Tetragonal Fe5Zn from first principles

Fe5Zn was derived from Fe5Al (P4/mmm) by replacing Al by Ga, then replacing Ga by Zn.

PBEsol: plane-wave DFT (VASP), gave the structure
PET-OMat-S: machine-learned potential, relaxed for itself
r2SCAN: meta-GGA DFT (GPAW), at the PBEsol geometry

Computing times, on virtual CPUs of a shared Intel Xeon server
Method | k-points | One run
PBEsol (VASP) | 14×14×5 | not given
r2SCAN (GPAW) | 14×14×5 | 4.6 min on 8 CPUs
PET-OMat-S | n/a | under 1 s on 1 CPU
PBEsol+DMFT (w2dynamics) | 18×18×6 | not given
One run is the wall time to compute the 6-atom cell from scratch, at fixed geometry with those k-points, plus any analysis of its bands, orbitals and charges, which differs between methods. DMFT's k-points and times are for primitive cells, which can have fewer atoms, and one run covers its bands and all the iterations of its loop.

The anisotropy is the energy with the spins across an axis, as a mean over such directions, less that with them along it. Here that axis is the crystal's main axis of symmetry. It is the spin-orbit part alone, with no dipolar or shape energy, for a perfectly ordered crystal at 0 K, from the magnetic force theorem on a finer k-mesh than the one listed (in the first method, 23×23×8). In tests on 17 metals, PBEsol gave the measured sign for 16, but came within a factor of two for only 10. The spins were started parallel, and another order may lie lower.

data_Fe5Zn
_symmetry_space_group_name_H-M 'P4/mmm'
_symmetry_Int_Tables_number 123
_cell_length_a 2.834
_cell_length_b 2.834
_cell_length_c 8.45
_cell_angle_alpha 90
_cell_angle_beta 90
_cell_angle_gamma 90
loop_
_atom_site_label
_atom_site_fract_x
_atom_site_fract_y
_atom_site_fract_z
Zn1 0.5 0.5 0.5
Fe1 0 0 0
Fe2 0 0 0.3204
Fe3 0.5 0.5 0.1639

Formation energy (eV/atom): PBEsol gives 0.039, PET-OMat-S gives 0.039
Spin moment per atom (μB): PBEsol gives 1.85, r2SCAN gives 2.14
Volume per atom (Å³): PBEsol gives 11.31, PET-OMat-S gives 11.91
Magnetocrystalline anisotropy (positive for an easy axis), in meV/atom: PBEsol gives 0.017

It has no band gap in PBEsol, and the states at the Fermi level are mainly Fe d. Dynamical mean-field theory (PBEsol+DMFT in w2dynamics; U = 6.6 eV and J = 0.82 eV on Fe d) describes the paramagnet at 600 K. Such results depend on U and J. The paramagnet is a bad metal, in which d electrons of Fe scatter too strongly to form quasiparticles, so it has no mass enhancement. It has unscreened d moments of up to 1.8 μB.

At 0 K, PET-OMat-S finds no imaginary vibration in a supercell of 24 atoms. In PBEsol it is unstable against its elements.